Trigonal Ti2Ru3P2 from first principles

This crystal was built from Ti2Ru3Sb2 (R3m) by replacing Sb by P.

Method
Our DFT code relaxed the cell in HSE06, with our DFT code's soft PAW datasets, plane waves to 420 eV, Gaussian smearing of 0.02 eV. A copy was also relaxed with r2SCAN (our DFT code), r2SCAN+SOC (our DFT code) and the machine-learned potential PET-MAD-S 1.6.

Computing times, on virtual CPUs of a shared AMD EPYC server
Method | k-points | One run
HSE06 (our DFT code) | 7×7×7 | 63 s on 4 CPUs
r2SCAN (our DFT code) | 7×7×7 | 44 s on 1 CPU
r2SCAN+SOC (our DFT code) | 7×7×7 | 67 s on 1 CPU
mTASK (VASP) | 7×7×7 | not given
DD-PBE0 (VASP) | 4×4×4 | not given
PET-MAD-S 1.6 | n/a | under 1 s on 1 CPU
One run is the wall time to compute the 7-atom cell from scratch, at fixed geometry with those k-points, plus any analysis of its bands, orbitals and charges, which differs between methods. One run of DD-PBE0 (VASP) leaves out the run for its permittivity.

The formation energy's elemental references include orthorhombic P.

Structure
data_Ti2Ru3P2
_symmetry_space_group_name_H-M 'R3m'
_symmetry_Int_Tables_number 160
_cell_length_a 4.097
_cell_length_b 4.097
_cell_length_c 20.081
_cell_angle_alpha 90
_cell_angle_beta 90
_cell_angle_gamma 120
loop_
_atom_site_label
_atom_site_fract_x
_atom_site_fract_y
_atom_site_fract_z
Ti1 0 0 0.0021
Ti2 0 0 0.4889
Ru1 0 0 0.1236
Ru2 0 0 0.619
Ru3 0 0 0.8736
P1 0 0 0.2529
P2 0 0 0.7413

Properties
Band gap (eV): HSE06 gives 1.10, r2SCAN gives 0.55, r2SCAN+SOC gives 0.50
Formation energy (eV/atom): HSE06 gives −0.960, r2SCAN gives −0.801, r2SCAN+SOC gives −0.799, PET-MAD-S 1.6 gives −0.788
Volume per atom (Å³): HSE06 gives 13.90, r2SCAN gives 14.12, r2SCAN+SOC gives 14.12, PET-MAD-S 1.6 gives 14.24
Bulk modulus (GPa): PET-MAD-S 1.6 gives 195
Harmonic-mean electron mass (m_e): r2SCAN gives 0.736, r2SCAN+SOC gives 0.736
Harmonic-mean hole mass (m_e): r2SCAN gives 0.34, r2SCAN+SOC gives 0.33

In HSE06 the gap is indirect.

Stability
At 0 K, HSE06 finds no imaginary vibration at the zone centre.